Relaxed structures: Sn4Ge2Se3Te3

In Sn4Ge2Se3Te3 at 2 GPa, every Ge atom was replaced by Cd or Pb. Each began in the structure of Sn4Ge2Se3Te3, and the atoms and the lattice relaxed at 2 GPa within its symmetry.

Sn4Ge2Se3Te3 (P2/m), at 2 GPa, relaxed in LDA (CP2K):
{"group": "P2/m", "cell": {"a": 7.156, "b": 4.164, "c": 10.265, "beta": 90.31}, "sites": [["Ge", "1c", 0, 0, 0.5], ["Ge", "1h", 0.5, 0.5, 0.5], ["Se", "1e", 0.5, 0.5, 0], ["Se", "2m", 0.3322, 0, 0.3567], ["Sn", "2m", 0.3521, 0, 0.8317], ["Sn", "2n", 0.1854, 0.5, 0.1806], ["Te", "1a", 0, 0, 0], ["Te", "2n", 0.1666, 0.5, 0.6596]]}

Sn4Cd2Se3Te3 (P2/m), at 2 GPa, relaxed in r2SCAN (VASP):
{"group": "P2/m", "cell": {"a": 7.411, "b": 4.293, "c": 10.334, "beta": 90.04}, "sites": [["Cd", "1c", 0, 0, 0.5], ["Cd", "1h", 0.5, 0.5, 0.5], ["Se", "1e", 0.5, 0.5, 0], ["Se", "2m", 0.3354, 0, 0.3474], ["Sn", "2m", 0.3508, 0, 0.834], ["Sn", "2n", 0.1835, 0.5, 0.1774], ["Te", "1a", 0, 0, 0], ["Te", "2n", 0.1699, 0.5, 0.6576]]}

Sn4Cd2Se3Te3 (P2/m), at 2 GPa, relaxed in PBEsol (VASP):
{"group": "P2/m", "cell": {"a": 7.325, "b": 4.254, "c": 10.185, "beta": 90.12}, "sites": [["Cd", "1c", 0, 0, 0.5], ["Cd", "1h", 0.5, 0.5, 0.5], ["Se", "1e", 0.5, 0.5, 0], ["Se", "2m", 0.3347, 0, 0.3496], ["Sn", "2m", 0.3522, 0, 0.8338], ["Sn", "2n", 0.1843, 0.5, 0.1778], ["Te", "1a", 0, 0, 0], ["Te", "2n", 0.1693, 0.5, 0.6581]]}

Sn4Cd2Se3Te3 (P2/m), at 2 GPa, relaxed in LDA (CP2K):
{"group": "P2/m", "cell": {"a": 7.274, "b": 4.226, "c": 10.12, "beta": 90.11}, "sites": [["Cd", "1c", 0, 0, 0.5], ["Cd", "1h", 0.5, 0.5, 0.5], ["Se", "1e", 0.5, 0.5, 0], ["Se", "2m", 0.3349, 0, 0.3485], ["Sn", "2m", 0.3519, 0, 0.8341], ["Sn", "2n", 0.1843, 0.5, 0.1775], ["Te", "1a", 0, 0, 0], ["Te", "2n", 0.1695, 0.5, 0.6585]]}

Sn4Pb2Se3Te3 (P2/m), at 2 GPa, relaxed in r2SCAN (VASP):
{"group": "P2/m", "cell": {"a": 7.522, "b": 4.367, "c": 10.723, "beta": 90.21}, "sites": [["Pb", "1c", 0, 0, 0.5], ["Pb", "1h", 0.5, 0.5, 0.5], ["Se", "1e", 0.5, 0.5, 0], ["Se", "2m", 0.3331, 0, 0.3333], ["Sn", "2m", 0.3511, 0, 0.8418], ["Sn", "2n", 0.1842, 0.5, 0.169], ["Te", "1a", 0, 0, 0], ["Te", "2n", 0.167, 0.5, 0.6814]]}

Sn4Pb2Se3Te3 (P2/m), at 2 GPa, relaxed in PBEsol (VASP):
{"group": "P2/m", "cell": {"a": 7.426, "b": 4.315, "c": 10.601, "beta": 90.23}, "sites": [["Pb", "1c", 0, 0, 0.5], ["Pb", "1h", 0.5, 0.5, 0.5], ["Se", "1e", 0.5, 0.5, 0], ["Se", "2m", 0.333, 0, 0.3336], ["Sn", "2m", 0.3526, 0, 0.8418], ["Sn", "2n", 0.1854, 0.5, 0.1689], ["Te", "1a", 0, 0, 0], ["Te", "2n", 0.1667, 0.5, 0.682]]}

Sn4Pb2Se3Te3 (P2/m), at 2 GPa, relaxed in LDA (CP2K):
{"group": "P2/m", "cell": {"a": 7.362, "b": 4.276, "c": 10.498, "beta": 90.22}, "sites": [["Pb", "1c", 0, 0, 0.5], ["Pb", "1h", 0.5, 0.5, 0.5], ["Se", "1e", 0.5, 0.5, 0], ["Se", "2m", 0.3332, 0, 0.3353], ["Sn", "2m", 0.352, 0, 0.8409], ["Sn", "2n", 0.1851, 0.5, 0.1702], ["Te", "1a", 0, 0, 0], ["Te", "2n", 0.1669, 0.5, 0.6798]]}
